Relaxed structures: WSnS2Se2

In WSnS2Se2, every Sn atom was replaced by Ti, Nb or Hf. Each began in the structure of WSnS2Se2, and the atoms and the lattice relaxed within its symmetry.

WSnS2Se2 (R3m), relaxed in r2SCAN+rVV10 (our DFT code):
{"group": "R3m", "cell": {"a": 3.447, "c": 37.925}, "sites": [["S", "3a", 0, 0, 0.1248], ["S", "3a", 0, 0, 0.7129], ["Se", "3a", 0, 0, 0.2063], ["Se", "3a", 0, 0, 0.624], ["Sn", "3a", 0, 0, 0.004], ["W", "3a", 0, 0, 0.4966]]}

WSnS2Se2 (R3m), relaxed in rVV10 (our DFT code):
{"group": "R3m", "cell": {"a": 3.487, "c": 38.331}, "sites": [["S", "3a", 0, 0, 0.2851], ["S", "3a", 0, 0, 0.8761], ["Se", "3a", 0, 0, 0.3775], ["Se", "3a", 0, 0, 0.7941], ["Sn", "3a", 0, 0, 0.9944], ["W", "3a", 0, 0, 0.5042]]}

WSnS2Se2 (R3m), relaxed in SCAN+rVV10 (VASP):
{"group": "R3m", "cell": {"a": 3.44, "c": 38.109}, "sites": [["S", "3a", 0, 0, 0.1248], ["S", "3a", 0, 0, 0.7132], ["Se", "3a", 0, 0, 0.2056], ["Se", "3a", 0, 0, 0.6245], ["Sn", "3a", 0, 0, 0.0045], ["W", "3a", 0, 0, 0.4962]]}

WSnS2Se2 (R3m), relaxed in LDA (SIESTA):
{"group": "R3m", "cell": {"a": 3.381, "c": 36.797}, "sites": [["S", "3a", 0, 0, 0.2826], ["S", "3a", 0, 0, 0.8778], ["Se", "3a", 0, 0, 0.3796], ["Se", "3a", 0, 0, 0.7928], ["Sn", "3a", 0, 0, 0.9938], ["W", "3a", 0, 0, 0.5047]]}

WTiS2Se2 (R3m), relaxed in rVV10 (our DFT code):
{"group": "R3m", "cell": {"a": 3.36, "c": 37.705}, "sites": [["S", "3a", 0, 0, 0.29], ["S", "3a", 0, 0, 0.8769], ["Se", "3a", 0, 0, 0.3742], ["Se", "3a", 0, 0, 0.7915], ["Ti", "3a", 0, 0, 0.9951], ["W", "3a", 0, 0, 0.5035]]}

WTiS2Se2 (R3m), relaxed in SCAN+rVV10 (VASP):
{"group": "R3m", "cell": {"a": 3.31, "c": 37.682}, "sites": [["S", "3a", 0, 0, 0.2903], ["S", "3a", 0, 0, 0.8763], ["Se", "3a", 0, 0, 0.3735], ["Se", "3a", 0, 0, 0.7925], ["Ti", "3a", 0, 0, 0.9953], ["W", "3a", 0, 0, 0.5034]]}

WTiS2Se2 (R3m), relaxed in LDA (SIESTA):
{"group": "R3m", "cell": {"a": 3.268, "c": 35.967}, "sites": [["S", "3a", 0, 0, 0.2884], ["S", "3a", 0, 0, 0.8785], ["Se", "3a", 0, 0, 0.376], ["Se", "3a", 0, 0, 0.7895], ["Ti", "3a", 0, 0, 0.9953], ["W", "3a", 0, 0, 0.5036]]}

WNbS2Se2 (R3m), relaxed in rVV10 (our DFT code):
{"group": "R3m", "cell": {"a": 3.362, "c": 37.839}, "sites": [["Nb", "3a", 0, 0, 0.0046], ["S", "3a", 0, 0, 0.123], ["S", "3a", 0, 0, 0.7122], ["Se", "3a", 0, 0, 0.2081], ["Se", "3a", 0, 0, 0.6245], ["W", "3a", 0, 0, 0.4963]]}

WNbS2Se2 (R3m), relaxed in SCAN+rVV10 (VASP):
{"group": "R3m", "cell": {"a": 3.309, "c": 37.916}, "sites": [["Nb", "3a", 0, 0, 0.0042], ["S", "3a", 0, 0, 0.1241], ["S", "3a", 0, 0, 0.7113], ["Se", "3a", 0, 0, 0.2073], ["Se", "3a", 0, 0, 0.6251], ["W", "3a", 0, 0, 0.4967]]}

WNbS2Se2 (R3m), relaxed in LDA (SIESTA):
{"group": "R3m", "cell": {"a": 3.273, "c": 36.18}, "sites": [["Nb", "3a", 0, 0, 0.9955], ["S", "3a", 0, 0, 0.2863], ["S", "3a", 0, 0, 0.8784], ["Se", "3a", 0, 0, 0.3771], ["Se", "3a", 0, 0, 0.7901], ["W", "3a", 0, 0, 0.5038]]}

WHfS2Se2 (R3m), relaxed in rVV10 (our DFT code):
{"group": "R3m", "cell": {"a": 3.457, "c": 37.829}, "sites": [["Hf", "3a", 0, 0, 0.0042], ["S", "3a", 0, 0, 0.1243], ["S", "3a", 0, 0, 0.7121], ["Se", "3a", 0, 0, 0.2078], ["Se", "3a", 0, 0, 0.6234], ["W", "3a", 0, 0, 0.4968]]}

WHfS2Se2 (R3m), relaxed in SCAN+rVV10 (VASP):
{"group": "R3m", "cell": {"a": 3.397, "c": 38.079}, "sites": [["Hf", "3a", 0, 0, 0.0042], ["S", "3a", 0, 0, 0.125], ["S", "3a", 0, 0, 0.7113], ["Se", "3a", 0, 0, 0.2065], ["Se", "3a", 0, 0, 0.6248], ["W", "3a", 0, 0, 0.4968]]}

WHfS2Se2 (R3m), relaxed in LDA (SIESTA):
{"group": "R3m", "cell": {"a": 3.355, "c": 36.115}, "sites": [["Hf", "3a", 0, 0, 0.0039], ["S", "3a", 0, 0, 0.123], ["S", "3a", 0, 0, 0.7134], ["Se", "3a", 0, 0, 0.2099], ["Se", "3a", 0, 0, 0.6217], ["W", "3a", 0, 0, 0.4968]]}

WTiS2Se2 (R3m), held on the lattice of WSnS2Se2, relaxed in r2SCAN+rVV10 (our DFT code):
{"group": "R3m", "cell": {"a": 3.447, "c": 37.921}, "sites": [["S", "3a", 0, 0, 0.2917], ["S", "3a", 0, 0, 0.8749], ["Se", "3a", 0, 0, 0.3728], ["Se", "3a", 0, 0, 0.7933], ["Ti", "3a", 0, 0, 0.9955], ["W", "3a", 0, 0, 0.5031]]}

WTiS2Se2 (R3m), held on the lattice of WSnS2Se2, relaxed in rVV10 (our DFT code):
{"group": "R3m", "cell": {"a": 3.485, "c": 38.343}, "sites": [["S", "3a", 0, 0, 0.1247], ["S", "3a", 0, 0, 0.7085], ["Se", "3a", 0, 0, 0.2069], ["Se", "3a", 0, 0, 0.627], ["Ti", "3a", 0, 0, 0.0049], ["W", "3a", 0, 0, 0.4966]]}

WTiS2Se2 (R3m), held on the lattice of WSnS2Se2, relaxed in SCAN+rVV10 (VASP):
{"group": "R3m", "cell": {"a": 3.44, "c": 38.102}, "sites": [["S", "3a", 0, 0, 0.2918], ["S", "3a", 0, 0, 0.8746], ["Se", "3a", 0, 0, 0.3725], ["Se", "3a", 0, 0, 0.7938], ["Ti", "3a", 0, 0, 0.9954], ["W", "3a", 0, 0, 0.5032]]}

WTiS2Se2 (R3m), held on the lattice of WSnS2Se2, relaxed in LDA (SIESTA):
{"group": "R3m", "cell": {"a": 3.381, "c": 36.795}, "sites": [["S", "3a", 0, 0, 0.1238], ["S", "3a", 0, 0, 0.7095], ["Se", "3a", 0, 0, 0.2089], ["Se", "3a", 0, 0, 0.6252], ["Ti", "3a", 0, 0, 0.0045], ["W", "3a", 0, 0, 0.4968]]}
